Nb3Mo2Pd (P4/mmm)

The starting structure is a calculated one from the Alexandria database (agm005789416).

Method
Our DFT code relaxed the cell in r2SCAN, with our DFT code's soft PAW datasets, plane waves to 500 eV, Gaussian smearing of 0.1 eV. A copy was also relaxed with PBEsol (our DFT code).

Computing times, on virtual CPUs of a shared AMD EPYC server
Method | k-points | One run
r2SCAN (our DFT code) | 11×11×4 | 45 s on 1 CPU
PBEsol (our DFT code) | 11×11×4 | 28 s on 1 CPU
r2SCAN-L (VASP) | 11×11×4 | not given
revTPSS (VASP) | 11×11×4 | not given
HSE06 (our DFT code) | 9×9×3 | 29 s on 4 CPUs
sX-LDA (VASP) | 10×10×4 | not given
PBEsol+DMFT (w2dynamics) | 12×12×4 | not given
One run is the wall time to compute the 6-atom cell from scratch, at fixed geometry with those k-points, plus any analysis of its bands, orbitals and charges, which differs between methods. sX-LDA (VASP) takes its exact exchange from every second k-point along each axis. DMFT's k-points and times are for primitive cells, which can have fewer atoms, and one run covers its bands and all the iterations of its loop.

The plasma energy is the unscreened one, from the bands' slopes on the Fermi surface, which was sampled on a fine grid of its own, and not on the k-mesh. It is not the plasmon's energy, which is shifted by transitions between bands. Among metals that have been measured, Drude fits to optical data mostly come within 10% of such values for simple and noble metals. They are up to about 40% lower for transition metals and their compounds, and lower still for strongly correlated ones. The mean over directions is a root mean square. The product ρλ of resistivity and mean free path follows from the Fermi surface alone, which was sampled on a fine grid of its own, and not on the k-mesh. It assumes one mean free path λ for all electrons, and gives neither ρ nor λ by itself. The smaller it is, the less resistivity a thin film's or wire's surfaces add. As a guide to real films it is rough: among metals that have been measured, fits to resistivity against thickness match it for some, and are larger for most, at times tenfold. The mean over directions is a harmonic one.

Structure
The crystal is tetragonal (P4/mmm). Its primitive cell in POSCAR format:
Nb3Mo2Pd
1.0
3.2445 0 0
0 3.2445 0
0 0 9.5282
Nb Mo Pd
3 2 1
Direct
0 0 0
0 0 0.3258
0 0 0.6742
0.5 0.5 0.171
0.5 0.5 0.829
0.5 0.5 0.5

Properties
Formation energy (eV/atom): r2SCAN gives −0.141, PBEsol gives −0.132
Volume per atom (Å³): r2SCAN gives 16.72, PBEsol gives 16.33
Drude plasma energy (mean over directions), in eV: r2SCAN gives 4.31, PBEsol gives 4.40
Resistivity times mean free path, ρλ (mean over directions), in 10⁻¹⁶ Ω m²: r2SCAN gives 11.64, PBEsol gives 10.79

It has no band gap in r2SCAN, and the states at the Fermi level are mainly Nb d and Mo d. It has none in HSE06 or sX-LDA either. Dynamical mean-field theory (PBEsol+DMFT in w2dynamics; U = 3.2 eV and J = 0.53 eV on Mo d; U = 3 eV and J = 0.48 eV on Nb d; U = 5.1 eV and J = 0.7 eV on Pd d) describes the paramagnet at 600 K. Such results depend on U and J. The paramagnet is a Fermi liquid. It has a mass enhancement of 1.1 and no large unscreened d moment.

Stability
At 0 K, PBEsol finds an imaginary vibration in a supercell of 192 atoms, which may only come from too few k-points, though PBEsol in the program VASP finds no imaginary vibration at the zone centre.